Relaxed structures: InGaPAs

The outermost plane of As on both faces of a (11-20) film of InGaPAs was replaced by N or Sb. The film has 16 atoms in its cell. They relaxed, at the in-plane lattice that an earlier step gave it.

A (11-20) film of InGaPAs, about 8 Å thick (on the ordered crystal's own axes), relaxed in PBEsol (VASP):
16
Lattice="6.7408 0 0 0 7.0227 0 0 0 19.0841" pbc="T T F"
As 1.013 3.37 6.037
P 4.128 5.909 6.554
In 6.566 5.479 6.921
Ga 3.142 3.867 7.069
In 0.032 2.417 8.298
P 4.198 2.343 8.531
Ga 3.516 7.021 8.54
As 1.025 0.026 8.594
As 1.025 3.537 10.49
Ga 3.516 3.51 10.544
P 4.198 5.855 10.553
In 0.032 5.929 10.786
Ga 3.142 0.355 12.015
In 6.566 1.968 12.163
P 4.128 2.397 12.531
As 1.013 6.881 13.047

A (11-20) film of InGaPAs, about 8 Å thick (on the ordered crystal's own axes), with N for the outermost As, relaxed in PBEsol (VASP):
16
Lattice="6.7408 0 0 0 7.0227 0 0 0 20.0134" pbc="T T F"
P 4.118 5.771 7.001
N 1.096 3.676 7.446
In 6.549 5.315 7.432
Ga 2.915 3.885 7.702
As 1.058 0.042 8.865
In 0.111 2.453 8.892
P 4.207 2.32 8.968
Ga 3.565 6.969 8.983
Ga 3.565 3.458 11.03
P 4.207 5.832 11.045
As 1.058 3.553 11.148
In 0.111 5.965 11.121
Ga 2.915 0.374 12.311
N 1.096 0.165 12.568
In 6.549 1.803 12.582
P 4.118 2.26 13.012

A (11-20) film of InGaPAs, about 8 Å thick (on the ordered crystal's own axes), with Sb for the outermost As, relaxed in PBEsol (VASP):
16
Lattice="6.7408 0 0 0 7.0227 0 0 0 20.0134" pbc="T T F"
Sb 0.99 3.296 6.233
P 4.122 5.947 7.016
In 6.564 5.527 7.363
Ga 3.215 3.856 7.482
In 0.014 2.401 8.734
Ga 3.503 0.014 9.007
P 4.193 2.352 9.01
As 1.017 0.017 9.1
As 1.017 3.528 10.914
Ga 3.503 3.525 11.006
P 4.193 5.863 11.003
In 0.014 5.912 11.279
Ga 3.215 0.345 12.531
In 6.564 2.015 12.651
P 4.122 2.435 12.997
Sb 0.99 6.808 13.78
